In5AlN3Sb3 (P3m1)

In5AlN3Sb3 was derived from In5AlN3P3 (P3m1; itself made from InN by substitution) by replacing P by Sb.

How was it computed?
Structure relaxed by r2SCAN in the program VASP. Also run on that structure: the hybrid HSE06 (VASP).

Computing times, on virtual CPUs of a shared Intel Xeon server
Method | k-points | One run
r2SCAN (VASP) | 9×9×2 | 3.8 min on 8 CPUs
r2SCAN+rVV10 (VASP) | 9×9×2 | 44 min on 4 CPUs
MS-B86bl (VASP) | 9×9×2 | 7.8 min on 2 CPUs
HSE06 (VASP) | 8×8×2 | 36 min on 16 CPUs
One run is the wall time to compute the 12-atom cell from scratch, at fixed geometry with those k-points, plus any analysis of its bands, orbitals and charges, which differs between methods. HSE06 (VASP) takes its exact exchange from every second k-point along each axis.

An atom moved by 1.1 Å as the cell relaxed, so its bonds may not be those that it was built with. The cell's proportions changed by 36% as it relaxed. A machine-learned potential finds that this structure, once disturbed, distorts and gains at least 47 meV per atom. HSE06 tends to make a metal's bands too wide and its moments too large, so a GGA is often nearer to measurement. The density of states is a broadened average over interpolated bands, and can be 20% or more from the value at the Fermi level itself.

Where are the atoms?
data_In5AlN3Sb3
_symmetry_space_group_name_H-M 'P3m1'
_symmetry_Int_Tables_number 156
_cell_length_a 3.651
_cell_length_b 3.651
_cell_length_c 23.602
_cell_angle_alpha 90
_cell_angle_beta 90
_cell_angle_gamma 120
loop_
_atom_site_label
_atom_site_fract_x
_atom_site_fract_y
_atom_site_fract_z
N1 0.3333 0.6667 0.0791
N2 0.6667 0.3333 0.6684
N3 0.3333 0.6667 0.7884
Al1 0.3333 0.6667 0.0021
Sb1 0.6667 0.3333 0.2335
Sb2 0.3333 0.6667 0.4938
Sb3 0.6667 0.3333 0.9375
In1 0.6667 0.3333 0.1134
In2 0.6667 0.3333 0.5762
In3 0.3333 0.6667 0.358
In4 0.6667 0.3333 0.8143
In5 0.3333 0.6667 0.6953

What does the calculation predict?
Formation energy (eV/atom): r2SCAN gives 0.063
Volume per atom (Å³): r2SCAN gives 22.70
Density of states within 0.4 eV of E_F (states/eV per atom): r2SCAN gives 0.29, HSE06 gives 0.23

It has no band gap in r2SCAN, and the states at the Fermi level are mainly Sb p and In p. It has none in HSE06 either.

What is known of its stability?
At 0 K, the machine-learned potential PET-OMAD-S finds a vibration that is very soft or unstable. In r2SCAN it is unstable against its elements.